Relaxed structures: MoWS4

One point defect at a time was put into strained MoWS4: W-on-Mo antisite; S vacancy (next to 3 Mo). The perfect cell has 24 atoms. Its lattice was held, and the atoms relaxed.

MoWS4 (P-6m2), under +1.6% of biaxial strain in the (0001) plane, relaxed in rev-vdW-DF2 (VASP):
{"group": "P-6m2", "cell": {"a": 3.219, "c": 12.282}, "sites": [["Mo", "1b", 0, 0, 0.5], ["S", "2g", 0, 0, 0.1271], ["S", "2h", "1/3", "2/3", 0.3737], ["W", "1c", "1/3", "2/3", 0]]}

A neutral W-on-Mo antisite in MoWS4 (P-6m2), under +1.6% of biaxial strain in the (0001) plane, 24-atom cell, relaxed in rev-vdW-DF2 (VASP):
{"group": "P-6m2", "cell": {"a": 6.439, "c": 12.282}, "sites": [["Mo", "3k", 0.001, 0.5005, 0.5], ["S", "2g", 0, 0, 0.127], ["S", "2h", "1/3", "2/3", 0.3735], ["S", "6n", 0, 0.5, 0.1271], ["S", "6n", 0.3329, 0.1664, 0.3735], ["W", "1b", 0, 0, 0.5], ["W", "1c", "1/3", "2/3", 0], ["W", "3j", 0.3333, 0.1667, 0]]}

A neutral S vacancy (next to 3 Mo) in MoWS4 (P-6m2), under +1.6% of biaxial strain in the (0001) plane, 24-atom cell, relaxed in rev-vdW-DF2 (VASP):
{"group": "P3m1", "cell": {"a": 6.439, "c": 12.282}, "sites": [["Mo", "1c", "2/3", "1/3", 0.7499], ["Mo", "3d", 0.1651, 0.3302, 0.7492], ["S", "1a", 0, 0, 0.8729], ["S", "1c", "2/3", "1/3", 0.1237], ["S", "1c", "2/3", "1/3", 0.3778], ["S", "3d", 0.0062, 0.5031, 0.8754], ["S", "3d", 0.1665, 0.333, 0.3778], ["S", "3d", 0.1667, 0.3333, 0.1236], ["S", "3d", 0.5014, 0.0027, 0.6238], ["W", "1a", 0, 0, 0.2506], ["W", "3d", 0.0001, 0.5, 0.2508]]}
